Relaxed structures: InGa4N2As3

A uniaxial stress strained InGa4N2As3 along [11-20]. Positive strain is tensile. Indices refer to the conventional cell of the ordered crystal (R3m). The atoms and the rest of the lattice relaxed, so that the only stress is the imposed one.

InGa4N2As3 (R3m), relaxed in PBEsol (VASP):
{"group": "R3m", "cell": {"a": 3.725, "c": 46.994}, "sites": [["As", "3a", 0, 0, 0.0523], ["As", "3a", 0, 0, 0.2414], ["As", "3a", 0, 0, 0.6469], ["Ga", "3a", 0, 0, 0.0008], ["Ga", "3a", 0, 0, 0.1889], ["Ga", "3a", 0, 0, 0.5949], ["Ga", "3a", 0, 0, 0.8043], ["In", "3a", 0, 0, 0.4149], ["N", "3a", 0, 0, 0.4601], ["N", "3a", 0, 0, 0.8454]]}

InGa4N2As3 (R3m), relaxed in N12 (VASP):
{"group": "R3m", "cell": {"a": 3.722, "c": 46.822}, "sites": [["As", "3a", 0, 0, 0.0524], ["As", "3a", 0, 0, 0.2416], ["As", "3a", 0, 0, 0.6471], ["Ga", "3a", 0, 0, 0.0009], ["Ga", "3a", 0, 0, 0.1892], ["Ga", "3a", 0, 0, 0.595], ["Ga", "3a", 0, 0, 0.8044], ["In", "3a", 0, 0, 0.4145], ["N", "3a", 0, 0, 0.4597], ["N", "3a", 0, 0, 0.8453]]}

InGa4N2As3 (R3m), relaxed in mBEEF (VASP):
{"group": "R3m", "cell": {"a": 3.756, "c": 46.974}, "sites": [["As", "3a", 0, 0, 0.3528], ["As", "3a", 0, 0, 0.7582], ["As", "3a", 0, 0, 0.9475], ["Ga", "3a", 0, 0, 0.1953], ["Ga", "3a", 0, 0, 0.4052], ["Ga", "3a", 0, 0, 0.8109], ["Ga", "3a", 0, 0, 0.9997], ["In", "3a", 0, 0, 0.5857], ["N", "3a", 0, 0, 0.1545], ["N", "3a", 0, 0, 0.5401]]}

InGa4N2As3 (R3m), -2.4% uniaxial strain along [11-20], relaxed in PBEsol (VASP):
{"group": "Cm", "cell": {"a": 6.535, "b": 3.635, "c": 15.89, "beta": 98.36}, "sites": [["As", "2a", 0.2586, 0.5, 0.2764], ["As", "2a", 0.3531, 0, 0.0593], ["As", "2a", 0.4443, 0.5, 0.8431], ["Ga", "2a", 0.003, 0, 0.9967], ["Ga", "2a", 0.1905, 0, 0.5869], ["Ga", "2a", 0.3039, 0.5, 0.4335], ["Ga", "2a", 0.4091, 0, 0.2144], ["In", "2a", 0.0866, 0.5, 0.7554], ["N", "2a", 0.0449, 0.5, 0.6202], ["N", "2a", 0.156, 0, 0.464]]}

InGa4N2As3 (R3m), -1.2% uniaxial strain along [11-20], relaxed in PBEsol (VASP):
{"group": "Cm", "cell": {"a": 6.487, "b": 3.68, "c": 15.846, "beta": 98.03}, "sites": [["As", "2a", 0.2585, 0.5, 0.276], ["As", "2a", 0.3532, 0, 0.0595], ["As", "2a", 0.4458, 0.5, 0.8433], ["Ga", "2a", 0.0011, 0, 0.9973], ["Ga", "2a", 0.1936, 0, 0.587], ["Ga", "2a", 0.308, 0.5, 0.433], ["Ga", "2a", 0.4068, 0, 0.2151], ["In", "2a", 0.0854, 0.5, 0.755], ["N", "2a", 0.0422, 0.5, 0.6198], ["N", "2a", 0.1553, 0, 0.4639]]}

InGa4N2As3 (R3m), +1.2% uniaxial strain along [11-20], relaxed in PBEsol (VASP):
{"group": "Cm", "cell": {"a": 6.423, "b": 3.77, "c": 15.77, "beta": 97.59}, "sites": [["As", "2a", 0.0508, 0, 0.1571], ["As", "2a", 0.1469, 0.5, 0.941], ["As", "2a", 0.2413, 0, 0.7245], ["Ga", "2a", 0.0025, 0, 0.0024], ["Ga", "2a", 0.0964, 0.5, 0.7846], ["Ga", "2a", 0.1863, 0, 0.5669], ["Ga", "2a", 0.3023, 0.5, 0.4129], ["In", "2a", 0.4155, 0, 0.2444], ["N", "2a", 0.346, 0.5, 0.5362], ["N", "2a", 0.4619, 0, 0.3802]]}

InGa4N2As3 (R3m), +1.2% uniaxial strain along [11-20], relaxed in N12 (VASP):
{"group": "Cm", "cell": {"a": 6.406, "b": 3.768, "c": 15.707, "beta": 97.64}, "sites": [["As", "2a", 0.0512, 0, 0.157], ["As", "2a", 0.1482, 0.5, 0.9417], ["As", "2a", 0.2409, 0, 0.7255], ["Ga", "2a", 0.0041, 0, 0.0024], ["Ga", "2a", 0.0964, 0.5, 0.7853], ["Ga", "2a", 0.1839, 0, 0.5683], ["Ga", "2a", 0.3007, 0.5, 0.4129], ["In", "2a", 0.417, 0, 0.2422], ["N", "2a", 0.3453, 0.5, 0.5361], ["N", "2a", 0.4623, 0, 0.3786]]}

InGa4N2As3 (R3m), +2.4% uniaxial strain along [11-20], relaxed in PBEsol (VASP):
{"group": "Cm", "cell": {"a": 6.387, "b": 3.814, "c": 15.722, "beta": 97.32}, "sites": [["As", "2a", 0.0494, 0, 0.1575], ["As", "2a", 0.1466, 0.5, 0.9414], ["As", "2a", 0.2408, 0, 0.7247], ["Ga", "2a", 0.0041, 0, 0.0024], ["Ga", "2a", 0.098, 0.5, 0.7848], ["Ga", "2a", 0.1838, 0, 0.5669], ["Ga", "2a", 0.3003, 0.5, 0.4126], ["In", "2a", 0.4169, 0, 0.2435], ["N", "2a", 0.3467, 0.5, 0.5361], ["N", "2a", 0.4633, 0, 0.38]]}

InGa4N2As3 (R3m), +2.4% uniaxial strain along [11-20], relaxed in N12 (VASP):
{"group": "Cm", "cell": {"a": 6.379, "b": 3.813, "c": 15.67, "beta": 97.45}, "sites": [["As", "2a", 0.0508, 0, 0.1572], ["As", "2a", 0.1482, 0.5, 0.9419], ["As", "2a", 0.2403, 0, 0.7258], ["Ga", "2a", 0.0058, 0, 0.0022], ["Ga", "2a", 0.0973, 0.5, 0.7852], ["Ga", "2a", 0.1808, 0, 0.5684], ["Ga", "2a", 0.298, 0.5, 0.413], ["In", "2a", 0.4186, 0, 0.2418], ["N", "2a", 0.3459, 0.5, 0.5361], ["N", "2a", 0.4643, 0, 0.3784]]}

InGa4N2As3 (R3m), +2.4% uniaxial strain along [11-20], relaxed in r2SCAN (VASP):
{"group": "Cm", "cell": {"a": 6.413, "b": 3.836, "c": 15.699, "beta": 97.37}, "sites": [["As", "2a", 0.0496, 0, 0.1574], ["As", "2a", 0.147, 0.5, 0.9419], ["As", "2a", 0.2407, 0, 0.7257], ["Ga", "2a", 0.0042, 0, 0.002], ["Ga", "2a", 0.0973, 0.5, 0.7847], ["Ga", "2a", 0.1829, 0, 0.5679], ["Ga", "2a", 0.2998, 0.5, 0.4126], ["In", "2a", 0.4172, 0, 0.2422], ["N", "2a", 0.3469, 0.5, 0.5362], ["N", "2a", 0.4643, 0, 0.3794]]}

InGa4N2As3 (R3m), +2.4% uniaxial strain along [11-20], other dimensions held, relaxed in PBEsol (VASP):
{"group": "Cm", "cell": {"a": 6.452, "b": 3.814, "c": 15.815, "beta": 97.82}, "sites": [["As", "2a", 0.0499, 0, 0.1575], ["As", "2a", 0.1473, 0.5, 0.9415], ["As", "2a", 0.241, 0, 0.7251], ["Ga", "2a", 0.0041, 0, 0.0022], ["Ga", "2a", 0.0972, 0.5, 0.7846], ["Ga", "2a", 0.1842, 0, 0.5671], ["Ga", "2a", 0.3003, 0.5, 0.4128], ["In", "2a", 0.4165, 0, 0.2436], ["N", "2a", 0.3464, 0.5, 0.536], ["N", "2a", 0.4631, 0, 0.3796]]}

InGa4N2As3 (R3m), +2.4% uniaxial strain along [11-20], other dimensions held, relaxed in N12 (VASP):
{"group": "Cm", "cell": {"a": 6.449, "b": 3.813, "c": 15.748, "beta": 97.85}, "sites": [["As", "2a", 0.0516, 0, 0.1574], ["As", "2a", 0.1483, 0.5, 0.9421], ["As", "2a", 0.2404, 0, 0.7261], ["Ga", "2a", 0.0049, 0, 0.0022], ["Ga", "2a", 0.0965, 0.5, 0.7851], ["Ga", "2a", 0.1813, 0, 0.5685], ["Ga", "2a", 0.2986, 0.5, 0.413], ["In", "2a", 0.4184, 0, 0.2416], ["N", "2a", 0.3457, 0.5, 0.5359], ["N", "2a", 0.4643, 0, 0.378]]}
